Crystal record: BaSrCd10 (P6/mmm)

BaSrCd10 was built from KAu5 (P6/mmm) by replacing K by Ba, then replacing 50% of the Ba by Sr in an ordered pattern, then replacing Au by Cd.

Structure relaxed by PBEsol in the program Quantum ESPRESSO. Relaxed separately: the machine-learned potential PET-OMAD-S.

Computing times, on virtual CPUs of a shared server
Method | k-points | One run
PBEsol (Quantum ESPRESSO) | 6×6×4 | 2.5 min on 8 CPUs
PET-OMAD-S | n/a | under 1 s on 1 CPU
One run is the wall time to compute the 12-atom cell from scratch, at fixed geometry with those k-points, plus any analysis of its bands, orbitals and charges, which differs between methods.

The density of states is a broadened average over interpolated bands, and can be 20% or more from the value at the Fermi level itself.

Property | PBEsol | PET-OMAD-S
Formation energy (eV/atom) | −0.242 | −0.250
Volume per atom (Å³) | 24.53 | 24.72
Bulk modulus (GPa) | n/a | 47
Density of states within 0.4 eV of E_F (states/eV per atom) | 0.41 | n/a

It has no band gap in PBEsol.

At 0 K, PET-OMAD-S finds no imaginary vibration in a supercell of 48 atoms.

The crystal is hexagonal (P6/mmm). Its primitive cell in JSON:
{"lattice_angstrom": [[0.0, 5.2063, 3.0058], [0.0, -5.2063, 3.0058], [9.4043, 0.0, 0.0]], "species": ["Sr", "Ba", "Cd", "Cd", "Cd", "Cd", "Cd", "Cd", "Cd", "Cd", "Cd", "Cd"], "fractional": [[0.0, 0.0, 0.0], [0.0, 0.0, 0.5], [0.6667, 0.3333, 0.0], [0.6667, 0.3333, 0.5], [0.5, 0.0, 0.2484], [0.5, 0.0, 0.7516], [0.5, 0.5, 0.2484], [0.5, 0.5, 0.7516], [0.0, 0.5, 0.2484], [0.0, 0.5, 0.7516], [0.3333, 0.6667, 0.0], [0.3333, 0.6667, 0.5]]}